Crystal record: Ta2Mn3Al (P4/mmm)

This crystal was modelled from V2Mn3Al (P4/mmm) by replacing V by Ta.

r2SCAN: meta-GGA DFT (VASP), gave the structure
PBEsol: plane-wave DFT (GPAW), relaxed for itself
PET-OMat-S: machine-learned potential, relaxed for itself

Computing times, on virtual CPUs of a shared Intel Xeon server
Method | k-points | One run
r2SCAN (VASP) | 13×13×4 | not given
r2SCAN (GPAW) | 13×13×4 | 2.8 min on 8 CPUs
PBEsol (GPAW) | 13×13×4 | 2.2 min on 4 CPUs
r2SCAN+SOC (VASP) | 13×13×4 | not given
LAK (VASP) | 13×13×4 | not given
PET-OMat-S | n/a | under 1 s on 1 CPU
PBEsol+DMFT (w2dynamics) | 16×16×6 | not given
One run is the wall time to compute the 6-atom cell from scratch, at fixed geometry with those k-points, plus any analysis of its bands, orbitals and charges, which differs between methods. DMFT's k-points and times are for primitive cells, which can have fewer atoms, and one run covers its bands and all the iterations of its loop.

r2SCAN tends to overstate a metal's moments. The formation energy's elemental references include antiferromagnetic fcc Mn. Bulk Ta2Mn3Al was computed with parallel spins. At its relaxed geometry under PBEsol, one antiparallel start ends about 45 meV per magnetic atom higher, and no other order was tried. That test may not hold for r2SCAN, which finds much larger moments.

data_Ta2Mn3Al
_symmetry_space_group_name_H-M 'P4/mmm'
_symmetry_Int_Tables_number 123
_cell_length_a 3.058
_cell_length_b 3.058
_cell_length_c 9.446
_cell_angle_alpha 90
_cell_angle_beta 90
_cell_angle_gamma 90
loop_
_atom_site_label
_atom_site_fract_x
_atom_site_fract_y
_atom_site_fract_z
Al1 0 0 0.5
Ta1 0 0 0.1606
Mn1 0.5 0.5 0
Mn2 0.5 0.5 0.3373

Property | Method and value
Formation energy (eV/atom) | r2SCAN gives −0.131, PBEsol gives −0.235, PET-OMat-S gives −0.266
Spin moment per atom (μB) | r2SCAN gives 0.92, PBEsol gives 0.28
Volume per atom (Å³) | r2SCAN gives 14.72, PBEsol gives 13.47, PET-OMat-S gives 13.84
Bulk modulus (GPa) | PET-OMat-S gives 184

It has no band gap in r2SCAN, and the states at the Fermi level are mainly Mn d and Ta d. r2SCAN-L in the program VASP has no result, as it failed a test of convergence. Dynamical mean-field theory (PBEsol+DMFT in w2dynamics; U = 6 eV and J = 0.76 eV on Mn d) describes the paramagnet at 600 K. Such results depend on U and J. The paramagnet is a metal whose quasiparticles are damped, so its mass enhancement is rough. It has a mass enhancement of 2.6 and unscreened d moments of up to 1.5 μB.

At 0 K, PET-OMat-S finds a vibration that is very soft or unstable.